Crystal record: In2SbSe (R-3m)

In2SbSe was modelled from Sc2SbSe (R-3m) by replacing Sc by In.

Method
Structure relaxed by PBEsol in our DFT code. Also run on that structure: the hybrid HSE06 (our DFT code). Relaxed separately: the machine-learned potential PET-OMat-S.

Computing times, on virtual CPUs of a shared Intel Xeon server
Method | k-points | One run
PBEsol (our DFT code) | 12×12×12 | 81 s on 2 CPUs
r2SCAN (VASP) | 12×12×12 | not given
HSE06 (our DFT code) | 10×10×10 | 6.7 min on 12 CPUs
RPA@r2SCAN (VASP) | n/a | not given
PET-OMat-S | n/a | under 1 s on 1 CPU
One run is the wall time to compute the 4-atom cell from scratch, at fixed geometry with those k-points, plus any analysis of its bands, orbitals and charges, which differs between methods. The RPA's time for a cell covers about twenty starts of its program, on the primitive cell and several k-meshes, which count as one run.

The Fermi velocity is from interpolated bands, which at times puts it 10 to 20% too low. HSE06 tends to make a metal's bands too wide and its moments too large, so a GGA is often nearer to measurement. The density of states is a broadened average over interpolated bands, and can be 20% or more from the value at the Fermi level itself.

Structure
The crystal is trigonal (R-3m). Its primitive cell in POSCAR format:
In2SbSe
1.0
1.1877 -3.4096 2.0846
0 0 4.1691
-6.0911 -3.3962 -2.0846
In Se Sb
2 1 1
Direct
0.2488 0.5024 0.2536
0.7512 0.4976 0.7464
0.5 0 0.5
0 0 0

Properties
Property | Method and value
Formation energy (eV/atom) | PBEsol gives −0.218, PET-OMat-S gives −0.188
Volume per atom (Å³) | PBEsol gives 25.85, PET-OMat-S gives 27.42
Bulk modulus (GPa) | PET-OMat-S gives 48
Density of states at E_F (states/eV per atom) | PBEsol gives 0.35, HSE06 gives 0.30
Mean Fermi velocity (10⁵ m/s) | PBEsol gives 9.0, HSE06 gives 9.8

It has no band gap in PBEsol, and the states at the Fermi level are mainly Sb p, In p and In s. It has none in HSE06 either.

Stability
At 0 K, PET-OMat-S finds no imaginary vibration in a supercell of 16 atoms. The RPA's numerical error is about 5 meV per atom in a crystal with a clear gap and 15 in one without, or at times three times that, so it doesn't resolve smaller differences. In RPA@r2SCAN (VASP), at the PBEsol geometry and so with some strain energy, this crystal's formation energy from the elements is −0.271 eV/atom.